Relaxed structures: BaNiC2O6

In BaNiC2O6, every Ni atom was replaced by Co, Zn or Pd. Each began in the structure of BaNiC2O6, and the atoms and the lattice relaxed within its symmetry.

BaNiC2O6 (R-3m), spin-polarized, not the ground state, unstable to distortion according to a learned potential, relaxed in PBEsol (VASP):
{"group": "R-3m", "cell": {"a": 4.978, "c": 16.481}, "sites": [["Ba", "3a", 0, 0, 0], ["C", "6c", 0, 0, 0.2399], ["Ni", "3b", 0, 0, 0.5], ["O", "18h", 0.0336, 0.5168, 0.9104]]}

BaCoC2O6 (R-3m), spin-polarized, unstable to distortion according to a learned potential, relaxed in PBEsol (VASP):
{"group": "R-3m", "cell": {"a": 5.003, "c": 16.488}, "sites": [["Ba", "3a", 0, 0, 0], ["C", "6c", 0, 0, 0.2409], ["Co", "3b", 0, 0, 0.5], ["O", "18h", 0.0352, 0.5176, 0.9107]]}

BaZnC2O6 (R-3m), unstable to distortion according to a learned potential, relaxed in r2SCAN (our DFT code):
{"group": "R-3m", "cell": {"a": 5.027, "c": 16.771}, "sites": [["Ba", "3a", 0, 0, 0], ["C", "6c", 0, 0, 0.2411], ["O", "18h", 0.0385, 0.5192, 0.9106], ["Zn", "3b", 0, 0, 0.5]]}

BaPdC2O6 (R-3m), unstable to distortion according to a learned potential, relaxed in PBEsol (VASP):
{"group": "R-3m", "cell": {"a": 5.014, "c": 17.457}, "sites": [["Ba", "3a", 0, 0, 0], ["C", "6c", 0, 0, 0.2456], ["O", "18h", 0.0348, 0.5174, 0.9163], ["Pd", "3b", 0, 0, 0.5]]}
